Relaxed structures: YB2C2

Films of YB2C2 with (101) faces were cut to different thicknesses. Each has the bulk's composition, and bare surfaces. Indices refer to the conventional cell of the ordered crystal (P4/mbm). On the tetragonal axes of the simpler crystal in which B and C aren't told apart, (101) is of the type {112}. The in-plane lattice was held at the bulk's, and all atoms relaxed.

YB2C2 (P4/mbm), relaxed in PBEsol (GPAW):
{"group": "P4/mbm", "cell": {"a": 5.327, "c": 3.493}, "sites": [["B", "4h", 0.136, 0.636, 0.5], ["C", "4h", 0.1624, 0.3376, 0.5], ["Y", "2a", 0, 0, 0]]}

The (101) surface of YB2C2 (P4/mbm), 5.8 Å film, relaxed in PBEsol (GPAW):
20
Lattice="5.3268 0 0 0 6.3699 0 0 0 18.3299" pbc="T T F"
C 0.917 0.36 6.717
B 4.806 0.638 7.023
Y 0.063 4.567 7.132
B 0.715 1.853 7.279
C 4.435 2.086 7.406
C 1.738 2.775 7.95
B 3.33 2.939 7.942
Y 2.631 0.378 8.337
B 1.873 4.086 8.846
C 3.462 4.252 8.847
C 0.798 4.969 9.483
B 4.537 5.135 9.483
Y 5.295 2.473 9.993
C 4.401 0.076 10.38
B 0.667 6.281 10.388
C 1.772 0.765 10.924
B 3.379 0.998 11.051
Y 2.727 4.654 11.198
B 2.143 2.213 11.306
C 3.581 2.491 11.612

The (101) surface of YB2C2 (P4/mbm), 7.3 Å film, relaxed in PBEsol (GPAW):
25
Lattice="5.3268 0 0 0 6.3699 0 0 0 19.7904" pbc="T T F"
C 0.941 0.338 6.719
B 4.832 0.624 7.03
Y 0.092 4.553 7.086
B 0.744 1.84 7.286
C 4.459 2.057 7.427
C 1.764 2.781 7.938
B 3.36 2.927 7.957
Y 2.64 0.35 8.349
B 1.919 4.087 8.846
C 3.505 4.236 8.872
C 0.847 4.985 9.439
B 4.584 5.131 9.484
Y 0 2.539 9.895
B 0.743 6.318 10.307
C 4.48 0.094 10.352
C 1.822 0.842 10.918
B 3.408 0.991 10.944
Y 2.687 4.728 11.442
B 1.967 2.151 11.833
C 3.562 2.297 11.853
C 0.868 3.021 12.363
B 4.583 3.239 12.504
Y 5.235 0.526 12.704
B 0.495 4.454 12.76
C 4.386 4.74 13.071

The (101) surface of YB2C2 (P4/mbm), 8.8 Å film, relaxed in PBEsol (GPAW):
30
Lattice="5.3268 0 0 0 6.3699 0 0 0 21.2509" pbc="T T F"
C 0.93 0.363 6.726
B 4.806 0.629 7.006
Y 0.054 4.571 7.106
B 0.731 1.854 7.277
C 4.45 2.086 7.397
C 1.751 2.782 7.956
B 3.345 2.924 7.969
Y 2.644 0.36 8.314
B 1.9 4.081 8.863
C 3.491 4.23 8.893
C 0.83 4.988 9.45
B 4.561 5.115 9.523
Y 5.302 2.529 9.907
B 0.707 6.317 10.316
C 4.45 0.08 10.389
C 1.786 0.855 10.862
B 3.37 0.988 10.935
Y 2.638 4.776 11.344
B 1.898 2.19 11.728
C 3.493 2.318 11.801
C 0.827 3.076 12.358
B 4.563 3.224 12.388
Y 5.308 0.576 12.937
B 0.682 4.381 13.281
C 4.414 4.524 13.295
C 1.786 5.219 13.854
B 3.394 5.452 13.974
Y 2.717 2.735 14.145
B 2.143 0.306 14.245
C 3.594 0.573 14.525

The (101) surface of YB2C2 (P4/mbm), 10.2 Å film, relaxed in PBEsol (GPAW):
35
Lattice="5.3268 0 0 0 6.3699 0 0 0 22.7114" pbc="T T F"
C 0.941 0.36 6.719
B 4.823 0.621 7.031
Y 0.069 4.57 7.096
B 0.738 1.855 7.267
C 4.451 2.071 7.41
C 1.753 2.79 7.94
B 3.35 2.93 7.957
Y 2.65 0.364 8.322
B 1.913 4.089 8.848
C 3.501 4.232 8.879
C 0.843 4.981 9.458
B 4.576 5.116 9.512
Y 5.309 2.533 9.878
B 0.723 6.314 10.326
C 4.465 0.076 10.39
C 1.801 0.86 10.872
B 3.39 0.978 10.961
Y 2.663 4.766 11.356
B 1.937 2.185 11.75
C 3.526 2.302 11.84
C 0.862 3.087 12.322
B 4.604 3.218 12.385
Y 0.018 0.63 12.833
B 0.75 4.417 13.199
C 4.484 4.552 13.254
C 1.826 5.301 13.832
B 3.414 5.444 13.864
Y 2.677 2.799 14.39
B 1.977 0.233 14.755
C 3.574 0.373 14.771
C 0.875 1.092 15.301
B 4.589 1.308 15.444
Y 5.258 4.963 15.615
B 0.504 2.541 15.68
C 4.385 2.803 15.993
